Orthorhombic AuVMoC2 from first principles

The starting structure is that of Mo2IrB2 (Pnnm), with the Mo on one of its sites replaced by V, Ir replaced by Au, and B replaced by C.

Method
VASP relaxed the atoms and the lattice in PBE, with PBE PAW potentials (C, V_pv, Mo_pv, Au), a 520 eV cutoff, Gaussian smearing of 0.1 eV and 4×3×9 k-points along the computed cell's own vectors. The spins are collinear and spin–orbit coupling is left out, so no moment has an orbital part. An atom's moment is the part within a sphere round it, so the atoms' moments needn't add up to the cell's. In a test, a search of spin orders like the one below ended with antiparallel spins for three in four known antiferromagnets, and with parallel ones for seven in eight ferromagnets.

Computing times, on virtual CPUs of a shared Intel Xeon server
Method | k-points | Work | Runs | Total CPU time
PBE (VASP) | 4×3×9 | 1 cell of 20 atoms, relaxed | 6 | 3.7 h
A total includes any relaxation, mostly from another method's geometry, and further runs for band edges, spin states, other properties or references, whose cells and meshes can differ.

A machine-learned potential finds that the relaxed structure, once disturbed, distorts and gains about 140 meV per atom or more. The atoms moved far, or the cell changed much in shape, as it relaxed. So its bonds may not be those of the starting structure. The PBE formation energy is against the pure elements, each relaxed by the same method, and has no fitted corrections. In a test on known compounds, such values lay typically 0.05 eV per atom from measured enthalpies, and over 0.18 in one case of ten.

Results
Net spin moment of the 20-atom cell: PBE gives 0.34 μB
Formation energy: PBE gives 0.425 eV/atom
Volume: PBE gives 11.63 Å³ per atom

In PBE the state given has no atom with a moment of 0.1 μB or more, and no gap or one of under 0.1 eV. Its spins started with sizes of 2.5 μB on V. The crystal was first relaxed from a start with parallel spins, and two other patterns of signs were then tried at that geometry. The first state is the one given. The nearest other had no atom with a moment of 0.1 μB or more, with a net moment of 0.00 μB for this cell, and lay within 1 meV per atom of V of it, above or below. So small a difference leaves the true order open. The relaxation kept the symmetry of the atoms and their starting spins. Any distortions of under 0.02 Å were then averaged out.

As the formation energy is positive, the crystal is unstable against its elements in this method.

Structure
The crystal is orthorhombic, Pnnm (No. 58), with a = 7.535 Å, b = 10.840 Å, c = 2.847 Å. These and the sites are of the conventional cell, and the computed one has 20 atoms.

Element | Site | Position | Spin moment in PBE (μB)
C | 4g | 0.6021, 0.2043, 0 | 0.00
C | 4g | 0.4031, 0.0162, 0 | 0.00
V | 4g | 0.0962, 0.6632, 0 | 0.09
Mo | 4g | 0.2429, 0.4060, 0 | −0.01
Au | 4g | 0.0776, 0.1170, 0 | 0.00